Relaxed structures: Y2Sc2InN5

Biaxial strain was applied to Y2Sc2InN5 in the (001) plane. Positive strain is tensile. The atoms and the rest of the lattice relaxed, so that the only stress is the imposed one.

Y2Sc2InN5 (I4mm), -2% biaxial strain in the (001) plane, relaxed in PBEsol (VASP):
{"group": "I4mm", "cell": {"a": 3.244, "c": 23.883}, "sites": [["In", "2a", 0, 0, 0.4064], ["N", "2a", 0, 0, 0.0943], ["N", "2a", 0, 0, 0.2916], ["N", "2a", 0, 0, 0.5], ["N", "2a", 0, 0, 0.6987], ["N", "2a", 0, 0, 0.9022], ["Sc", "2a", 0, 0, 0.0023], ["Sc", "2a", 0, 0, 0.202], ["Y", "2a", 0, 0, 0.6008], ["Y", "2a", 0, 0, 0.8016]]}

Y2Sc2InN5 (I4mm), -1% biaxial strain in the (001) plane, relaxed in PBEsol (VASP) (doubtful):
{"group": "I4mm", "cell": {"a": 3.277, "c": 23.611}, "sites": [["In", "2a", 0, 0, 0.4049], ["N", "2a", 0, 0, 0.096], ["N", "2a", 0, 0, 0.293], ["N", "2a", 0, 0, 0.4998], ["N", "2a", 0, 0, 0.6992], ["N", "2a", 0, 0, 0.9028], ["Sc", "2a", 0, 0, 0.0013], ["Sc", "2a", 0, 0, 0.2013], ["Y", "2a", 0, 0, 0.6003], ["Y", "2a", 0, 0, 0.8013]]}

Y2Sc2InN5 (I4mm), +1% biaxial strain in the (001) plane, relaxed in PBEsol (VASP):
{"group": "I4mm", "cell": {"a": 3.343, "c": 23.219}, "sites": [["In", "2a", 0, 0, 0.4029], ["N", "2a", 0, 0, 0.0984], ["N", "2a", 0, 0, 0.2953], ["N", "2a", 0, 0, 0.4994], ["N", "2a", 0, 0, 0.6998], ["N", "2a", 0, 0, 0.9036], ["Sc", "2a", 0, 0, 0.2003], ["Sc", "2a", 0, 0, 0.9996], ["Y", "2a", 0, 0, 0.5998], ["Y", "2a", 0, 0, 0.801]]}

Y2Sc2InN5 (I4mm), +2% biaxial strain in the (001) plane, relaxed in PBEsol (VASP) (doubtful):
{"group": "I4mm", "cell": {"a": 3.376, "c": 23.072}, "sites": [["In", "2a", 0, 0, 0.4024], ["N", "2a", 0, 0, 0.099], ["N", "2a", 0, 0, 0.296], ["N", "2a", 0, 0, 0.4992], ["N", "2a", 0, 0, 0.6999], ["N", "2a", 0, 0, 0.9038], ["Sc", "2a", 0, 0, 0.2], ["Sc", "2a", 0, 0, 0.9991], ["Y", "2a", 0, 0, 0.5996], ["Y", "2a", 0, 0, 0.8011]]}

Y2Sc2InN5 (I4mm), +2% biaxial strain in the (001) plane, other dimensions held, relaxed in PBEsol (VASP):
{"group": "I4mm", "cell": {"a": 3.376, "c": 23.393}, "sites": [["In", "2a", 0, 0, 0.4033], ["N", "2a", 0, 0, 0.0981], ["N", "2a", 0, 0, 0.295], ["N", "2a", 0, 0, 0.4994], ["N", "2a", 0, 0, 0.6997], ["N", "2a", 0, 0, 0.9036], ["Sc", "2a", 0, 0, 0.2004], ["Sc", "2a", 0, 0, 0.9997], ["Y", "2a", 0, 0, 0.5998], ["Y", "2a", 0, 0, 0.8009]]}
